Computed properties of TiMoCl4 (P2/m)

The starting structure is that of TiCl2 (P-3m1), with half of the Ti replaced by Mo in one ordered arrangement.

The geometry is from rev-vdW-DF2 (VASP, 500 eV cutoff) under symmetry constraints.

Computing times, on virtual CPUs of a shared server
Method | k-points | One run
rev-vdW-DF2 (VASP) | 7×12×6 | 97 s on 4 CPUs
r2SCAN (VASP) | 7×12×6 | 3 min on 4 CPUs
One run is the wall time to compute the 6-atom cell from scratch, at fixed geometry with those k-points, plus any analysis of its bands, orbitals and charges, which differs between methods.

A machine-learned potential finds that this structure, once disturbed, distorts and gains at least 113 meV per atom. The density of states is a broadened average over interpolated bands, and can be 20% or more from the value at the Fermi level itself.

The crystal is monoclinic (P2/m). Its primitive cell in extended XYZ format, in Å:
6
Lattice="5.4887 0 0.0266 0 3.2058 0 0.0316 0 6.4297" pbc="T T T"
Cl 0.937 1.603 4.77
Cl 1.84 0 1.651
Cl 3.68 0 4.805
Cl 4.584 1.603 1.687
Ti 2.744 1.603 0.013
Mo 0 0 0

Property | rev-vdW-DF2
Formation energy (eV/atom) | −1.177
Volume per atom (Å³) | 18.86
Density of states at E_F (states/eV per atom) | 0.47

It has no band gap in rev-vdW-DF2, and the states at the Fermi level are mainly Ti d and Mo d.